Relaxed structures: ScIn3B3

Biaxial strain was applied to ScIn3B3 in the (0001) plane. Positive strain is tensile. Indices refer to the conventional cell of the ordered crystal (R3m). The atoms and the rest of the lattice relaxed, so that the only stress is the imposed one.

ScIn3B3 (R3m), +1.5% biaxial strain in the (0001) plane, relaxed in PBEsol (Quantum ESPRESSO):
{"group": "R3m", "cell": {"a": 8.76, "c": 6.532}, "sites": [["B", "9b", 0.0647, 0.1295, 0.3536], ["In", "9b", 0.2117, 0.4235, 0.3045], ["Sc", "3a", 0, 0, 0.0256]]}

ScIn3B3 (R3m), +3% biaxial strain in the (0001) plane, relaxed in PBEsol (Quantum ESPRESSO):
{"group": "R3m", "cell": {"a": 8.889, "c": 6.45}, "sites": [["B", "9b", 0.064, 0.128, 0.3542], ["In", "9b", 0.2103, 0.4207, 0.3051], ["Sc", "3a", 0, 0, 0.0219]]}

ScIn3B3 (R3m), +4.5% biaxial strain in the (0001) plane, relaxed in PBEsol (Quantum ESPRESSO):
{"group": "R3m", "cell": {"a": 9.019, "c": 6.36}, "sites": [["B", "9b", 0.0632, 0.1264, 0.3551], ["In", "9b", 0.2087, 0.4174, 0.3057], ["Sc", "3a", 0, 0, 0.0176]]}

ScIn3B3 (R3m), +4.5% biaxial strain in the (0001) plane, other dimensions held, relaxed in PBEsol (Quantum ESPRESSO):
{"group": "R3m", "cell": {"a": 9.019, "c": 6.61}, "sites": [["B", "9b", 0.0636, 0.1271, 0.354], ["In", "9b", 0.2108, 0.4215, 0.3038], ["Sc", "3a", 0, 0, 0.0267]]}
